Sr3ReCrO7 (I4mm)

The starting structure is that of Sr3TiRuO7 (I4mm), with Ti replaced by Cr, and Ru replaced by Re.

Method
VASP relaxed the atoms and the lattice in PBE+U, with PBE PAW potentials (O, Cr_pv, Sr_sv, Re), a 520 eV cutoff, Gaussian smearing of 0.05 eV, U = 3.7 eV on Cr d and 4×4×4 k-points along the computed cell's own vectors. r2SCAN was run once at that geometry, with no U, from the same starting spins. Its potential for Cr has the 3p shell in the core. The spins are collinear and spin–orbit coupling is left out, so no moment has an orbital part. An atom's moment is the part within a sphere round it, so the atoms' moments needn't add up to the cell's. In a test, such moments on V to Ni lay typically 0.2 to 0.4 μB from measured ordered moments. In a test, a search of spin orders like the one below ended with antiparallel spins for three in four known antiferromagnets, and with parallel ones for seven in eight ferromagnets.

Computing times, on virtual CPUs of a shared server
Method | k-points | Work | Runs | Total CPU time
PBE+U (VASP) | 4×4×4 | 1 cell of 24 atoms, relaxed | 11 | 11 h
r2SCAN (VASP) | 4×4×4 | 1 cell of 24 atoms, fixed geometry | 1 | 10 h
A total includes any relaxation, mostly from another method's geometry, and further runs for band edges, spin states, other properties or references, whose cells and meshes can differ.

In a metal, r2SCAN tends to overstate moments. The PBE+U formation energy is against the pure elements, each relaxed by the same method but with no U on Cr. It includes the fitted corrections of Wang et al. (2021) that the Materials Project uses: −0.687 eV for each O and −1.999 eV for each Cr. In a test on known compounds, such values lay typically 0.05 eV per atom from measured enthalpies, and over 0.18 in one case of ten. It doesn't show whether the crystal is stable against other compounds.

Results
Net spin moment of the 24-atom cell: PBE+U gives 0.00 μB, r2SCAN gives 0.00 μB
Formation energy: PBE+U gives −2.727 eV/atom
Volume: PBE+U gives 13.50 Å³ per atom

In PBE+U the state given has antiparallel spins that cancel, and no gap or one of under 0.1 eV. Its spins started with sizes of 4 μB on Cr and 1 μB on Re. The cell was doubled to hold this order. The crystal was first relaxed from a start with parallel spins, and two other patterns of signs were then tried at that geometry. The lower lay 20 meV per atom of Cr or Re below the first state, so it was relaxed in its turn and is the one given. The first had parallel spins, with a net moment of 6.62 μB for this cell. An order that wasn't tried may lie lower. The relaxation kept the symmetry of the atoms and their starting spins. Any distortions of under 0.02 Å were then averaged out. r2SCAN reached another spin state than PBE+U did.

Structure
The crystal is tetragonal (I4mm). Its 24-atom cell in POSCAR format:
Sr3ReCrO7
1.0
3.9201 3.9201 0
-3.9201 3.9201 0
-1.96 1.96 10.5428
O Cr Sr Re
14 2 6 2
Direct
0.5 0.694 0.612
0.5 0.3032 0.3935
0.5 0.5043 0.9913
0.25 0.8484 0.8032
0.75 0.8484 0.8032
0.75 0.1545 0.191
0.25 0.1545 0.191
0 0.194 0.612
0 0.8032 0.3935
0 0.0043 0.9913
0.75 0.3484 0.8032
0.25 0.3484 0.8032
0.25 0.6545 0.191
0.75 0.6545 0.191
0.5 0.3989 0.2021
0 0.8989 0.2021
0.5 0.9839 0.0323
0.5 0.8202 0.3596
0.5 0.1927 0.6147
0 0.4839 0.0323
0 0.3202 0.3596
0 0.6927 0.6147
0.5 0.597 0.8061
0 0.097 0.8061

Spin moments in μB, in the same order of atoms:
PBE+U: −0.01 −0.02 −0.02 0.00 0.00 0.00 0.00 0.01 0.02 0.02 0.00 0.00 0.00 0.00 2.85 −2.85 0.00 0.00 0.00 0.00 0.00 0.00 −0.34 0.34
r2SCAN: −0.03 −0.02 −0.07 0.00 0.00 0.00 0.00 0.03 0.02 0.07 0.00 0.00 0.00 0.00 2.68 −2.68 0.00 0.00 0.00 0.00 0.00 0.00 −1.09 1.09